La2TaNbO8 (C2)

La2TaNbO8 was built from Y2TaNbO8 (C2; itself made from YNbO4 by substitution) by replacing Y by La.

r2SCAN: meta-GGA DFT (VASP), gave the structure
B3LYP: hybrid DFT (VASP), at the r2SCAN geometry
PBEsol: plane-wave DFT (VASP), relaxed for itself
MACE-MPA-0: machine-learned potential, relaxed for itself

Computing times, on virtual CPUs of a shared Intel Xeon server
Method | k-points | One run
r2SCAN (VASP) | 6×6×7 | 5.6 min on 6 CPUs
PBEsol (VASP) | 6×6×7 | 3.4 min on 4 CPUs
LAK (VASP) | 6×6×7 | 17 min on 2 CPUs
B3LYP (VASP) | 3×3×4 | 11 min on 16 CPUs
MACE-MPA-0 | n/a | under 1 s on 1 CPU
One run is the wall time to compute the 12-atom cell from scratch, at fixed geometry with those k-points, plus any analysis of its bands, orbitals and charges, which differs between methods.

data_La2TaNbO8
_symmetry_space_group_name_H-M 'C2'
_symmetry_Int_Tables_number 5
_cell_length_a 7.292
_cell_length_b 11.495
_cell_length_c 5.179
_cell_angle_alpha 90
_cell_angle_beta 130.03
_cell_angle_gamma 90
loop_
_atom_site_label
_atom_site_fract_x
_atom_site_fract_y
_atom_site_fract_z
O1 0.2704 0.0316 0.0601
O2 0.2371 0.4675 0.4441
O3 0.3512 0.2038 0.5887
O4 0.3513 0.7958 0.0885
La1 0 0.8691 0
La2 0 0.1315 0.5
Nb1 0 0.6009 0.5
Ta1 0 0.4012 0

La has 8 O at 2.44 to 2.58 Å; Ta has 6 O at 1.87 to 2.41 Å; Nb has 6 O at 1.85 to 2.46 Å.

Property | Method and value
Band gap (eV) | r2SCAN gives 4.22, B3LYP gives 5.60, PBEsol gives 3.67
Formation energy (eV/atom) | r2SCAN gives −3.526, PBEsol gives −3.297, MACE-MPA-0 gives −3.359
Volume per atom (Å³) | r2SCAN gives 13.85, PBEsol gives 13.52, MACE-MPA-0 gives 14.20
Bulk modulus (GPa) | MACE-MPA-0 gives 112
Harmonic-mean electron mass (m_e) | r2SCAN gives 2.834

In r2SCAN the gap is indirect; the valence edge is mainly O p; the conduction edge is mainly Nb d.

At 0 K, MACE-MPA-0 finds no imaginary vibration in a supercell of 24 atoms.